Relaxed structures: Ni3Fe

Films of Ni3Fe with (100) faces were cut to different thicknesses. Each has the bulk's composition, and bare surfaces. The in-plane lattice was held at the bulk's, and all atoms relaxed.

The (100) surface of Ni3Fe (I4/mmm), 3.5 Å film, spin-polarized, relaxed in PBEsol (VASP):
8
Lattice="6.9702 0 0 0 3.4845 0 0 0 14.7428" pbc="T T F"
Fe 3.485 1.742 6.547
Ni 1.719 0 6.558
Ni 5.252 0 6.558
Ni 0 1.742 6.59
Fe 0 0 8.196
Ni 3.485 0 8.152
Ni 1.766 1.742 8.185
Ni 5.204 1.742 8.185

The (100) surface of Ni3Fe (I4/mmm), 5.2 Å film, spin-polarized, relaxed in PBEsol (VASP):
12
Lattice="6.9702 0 0 0 3.4845 0 0 0 16.4855" pbc="T T F"
Ni 0 1.742 6.549
Fe 3.485 1.742 6.505
Ni 1.744 0 6.56
Ni 5.226 0 6.56
Fe 0 0 8.243
Ni 3.485 0 8.243
Ni 1.773 1.742 8.243
Ni 5.197 1.742 8.243
Ni 1.744 0 9.925
Ni 5.226 0 9.925
Ni 0 1.742 9.936
Fe 3.485 1.742 9.98

The (100) surface of Ni3Fe (I4/mmm), 7.0 Å film, spin-polarized, relaxed in PBEsol (VASP):
16
Lattice="6.9702 0 0 0 3.4845 0 0 0 18.2283" pbc="T T F"
Ni 0 1.742 6.545
Fe 3.485 1.742 6.538
Ni 1.744 0 6.559
Ni 5.226 0 6.559
Fe 0 0 8.213
Ni 3.485 0 8.215
Ni 1.755 1.742 8.24
Ni 5.215 1.742 8.24
Ni 1.73 0 9.988
Ni 5.241 0 9.988
Ni 0 1.742 10.013
Fe 3.485 1.742 10.015
Fe 0 0 11.69
Ni 3.485 0 11.683
Ni 1.741 1.742 11.669
Ni 5.229 1.742 11.669
